Computed properties of WSiAs (P4/nmm)

WSiAs was derived from NbSiAs (P4/nmm) by replacing Nb by W.

The geometry is from PBEsol (VASP, 450 eV cutoff) under symmetry constraints. Values from the machine-learned potential PET-OMAD-S, r2SCAN (GPAW) and PBE (GPAW) follow a separate relaxation.

Computing times, on virtual CPUs of a shared server
Method | k-points | One run
PBEsol (VASP) | 11×11×5 | not given
PBE (GPAW) | 11×11×5 | 59 s on 2 CPUs
r2SCAN (GPAW) | 11×11×5 | 2.7 min on 2 CPUs
PET-OMAD-S | n/a | under 1 s on 1 CPU
One run is the wall time to compute the 6-atom cell from scratch, at fixed geometry with those k-points, plus any analysis of its bands, orbitals and charges, which differs between methods.

A machine-learned potential finds that this structure, once disturbed, distorts and gains at least 9 meV per atom. The density of states is a broadened average over interpolated bands, and can be 20% or more from the value at the Fermi level itself.

The crystal is tetragonal (P4/nmm). Its primitive cell in extended XYZ format, in Å:
6
Lattice="3.4563 0 0 0 3.4563 0 0 0 7.6488" pbc="T T T"
Si 1.728 1.728 0
Si 0 0 0
As 1.728 0 4.688
As 0 1.728 2.96
W 0 1.728 5.77
W 1.728 0 1.879

Formation energy (eV/atom): PBEsol gives −0.144, PET-OMAD-S gives −0.175, r2SCAN gives −0.055, PBE gives −0.066
Volume per atom (Å³): PBEsol gives 15.23, PET-OMAD-S gives 15.13, r2SCAN gives 15.46, PBE gives 15.70
Bulk modulus (GPa): PBEsol gives 186, PET-OMAD-S gives 178
Density of states at E_F (states/eV per atom): PBEsol gives 0.51, r2SCAN gives 0.48, PBE gives 0.52
Shear modulus (GPa): PBEsol gives 85, PET-OMAD-S gives 75
Debye temperature from elasticity (K): PBEsol gives 383, PET-OMAD-S gives 361
Highest phonon at Γ (cm⁻¹): PBEsol gives 453, PET-OMAD-S gives 459

It has no band gap in PBEsol, and the states at the Fermi level are mainly W d.

At 0 K, PBEsol finds no imaginary vibration at the zone centre, though PET-OMAD-S finds it unstable, with imaginary vibration in a supercell of 24 atoms (down to 72i cm⁻¹).